Crystal record: HfFeCoIn (F-43m)

HfFeCoIn was derived from TiFeCoAl (F-43m) by replacing Al by In, then replacing Ti by Hf.

How was it computed?
Structure relaxed by PBEsol in the program VASP. Relaxed separately: the machine-learned potential PET-OMat-S, r2SCAN (VASP) and LDA (GPAW).

Computing times, on virtual CPUs of a shared Intel Xeon server
Method | k-points | One run
PBEsol (VASP) | 10×10×10 | not given
LDA (GPAW) | 10×10×10 | 5.7 min on 2 CPUs
r2SCAN (VASP) | 10×10×10 | not given
PET-OMat-S | n/a | under 1 s on 1 CPU
One run is the wall time to compute the 4-atom cell from scratch, at fixed geometry with those k-points, plus any analysis of its bands, orbitals and charges, which differs between methods.

The properties listed below are for a state with no moment on Co or Fe. The Fermi velocity is from interpolated bands, which at times puts it 10 to 20% too low. The density of states is a broadened average over interpolated bands, and can be 20% or more from the value at the Fermi level itself.

What does the calculation predict?
Property | PBEsol | PET-OMat-S | r2SCAN | LDA
Formation energy (eV/atom) | −0.240 | −0.177 | n/a | −0.303
Volume per atom (Å³) | 14.43 | 15.11 | 14.70 | 14.02
Bulk modulus (GPa) | n/a | 153 | n/a | n/a
Density of states at E_F (states/eV per atom) | 0.32 | n/a | 0.24 | 0.30
Shear modulus (GPa) | n/a | 90 | n/a | n/a
Debye temperature from elasticity (K) | n/a | 378 | n/a | n/a
Highest phonon at Γ (cm⁻¹) | 231 | 219 | 240 | n/a
Mean Fermi velocity (10⁵ m/s) | 2.3 | n/a | 2.0 | 2.4

It has no band gap in PBEsol, and the states at the Fermi level are mainly Fe d and Co d.

What is known of its stability?
At 0 K, PBEsol finds no imaginary vibration at the zone centre.

Where are the atoms?
The crystal is cubic (F-43m). Its primitive cell in fractional coordinates:
a, b, c = 4.338, 4.338, 4.338 Å; α, β, γ = 60°, 60°, 60°
In 0 0 0
Hf 0.5 0.5 0.5
Fe 0.25 0.25 0.25
Co 0.75 0.75 0.75